Relaxed structures: CdZn3S3Se

In CdZn3S3Se, a fraction x of the Se atoms was replaced by Te. Every composition used one cell of 16 atoms with 2 of these sites, and the atoms and the lattice relaxed.

CdZn3S3Se (Cm), relaxed in PBEsol (VASP):
{"group": "Cm", "cell": {"a": 6.771, "b": 3.909, "c": 13.103, "beta": 99.93}, "sites": [["Cd", "2a", 0.4993, 0.5, 0.9984], ["S", "2a", 0.1033, 0, 0.3122], ["S", "2a", 0.3591, 0, 0.0777], ["S", "2a", 0.4347, 0.5, 0.8036], ["Se", "2a", 0.0208, 0.5, 0.5598], ["Zn", "2a", 0.083, 0.5, 0.7488], ["Zn", "2a", 0.165, 0, 0.4919], ["Zn", "2a", 0.4181, 0, 0.2572]]}

CdZn3S3Se (Cm), relaxed in BLYP+D3 (SIESTA):
{"group": "Cm", "cell": {"a": 6.865, "b": 3.964, "c": 13.282, "beta": 99.92}, "sites": [["Cd", "2a", 0.0003, 0, 0.0013], ["S", "2a", 0.0652, 0, 0.1955], ["S", "2a", 0.1409, 0.5, 0.9231], ["S", "2a", 0.396, 0.5, 0.6879], ["Se", "2a", 0.48, 0, 0.4399], ["Zn", "2a", 0.0811, 0.5, 0.7434], ["Zn", "2a", 0.336, 0.5, 0.5081], ["Zn", "2a", 0.4171, 0, 0.2511]]}

Cd2Zn6S6TeSe (Pm), relaxed in BLYP+D3 (SIESTA):
{"group": "Pm", "cell": {"a": 6.94, "b": 4.009, "c": 13.432, "beta": 99.84}, "sites": [["Cd", "1a", 0.0009, 0, 0.9957], ["Cd", "1b", 0.4979, 0.5, 0.0008], ["S", "1a", 0.0668, 0, 0.1881], ["S", "1a", 0.6405, 0, 0.9261], ["S", "1a", 0.895, 0, 0.6937], ["S", "1b", 0.1424, 0.5, 0.9215], ["S", "1b", 0.4007, 0.5, 0.6917], ["S", "1b", 0.561, 0.5, 0.1933], ["Se", "1a", 0.4783, 0, 0.4401], ["Te", "1b", 0.9801, 0.5, 0.4377], ["Zn", "1a", 0.4169, 0, 0.2507], ["Zn", "1a", 0.5809, 0, 0.7482], ["Zn", "1a", 0.8242, 0, 0.5167], ["Zn", "1b", 0.0831, 0.5, 0.7436], ["Zn", "1b", 0.351, 0.5, 0.5137], ["Zn", "1b", 0.9138, 0.5, 0.239]]}

CdZn3S3Te (Cm), relaxed in PBEsol (VASP):
{"group": "Cm", "cell": {"a": 6.916, "b": 3.994, "c": 13.349, "beta": 99.95}, "sites": [["Cd", "2a", 0.499, 0.5, 0.9962], ["S", "2a", 0.0626, 0, 0.1881], ["S", "2a", 0.1414, 0.5, 0.9238], ["S", "2a", 0.3989, 0.5, 0.6964], ["Te", "2a", 0.4793, 0, 0.4384], ["Zn", "2a", 0.0825, 0.5, 0.7473], ["Zn", "2a", 0.3401, 0.5, 0.5209], ["Zn", "2a", 0.4131, 0, 0.2393]]}

CdZn3S3Te (Cm), relaxed in BLYP+D3 (SIESTA):
{"group": "Cm", "cell": {"a": 7.015, "b": 4.052, "c": 13.576, "beta": 99.92}, "sites": [["Cd", "2a", 0.0014, 0, 0.0044], ["S", "2a", 0.1008, 0, 0.3027], ["S", "2a", 0.3585, 0, 0.0754], ["S", "2a", 0.4383, 0.5, 0.8137], ["Te", "2a", 0.0205, 0.5, 0.5622], ["Zn", "2a", 0.0876, 0.5, 0.7616], ["Zn", "2a", 0.159, 0, 0.478], ["Zn", "2a", 0.4172, 0, 0.2517]]}
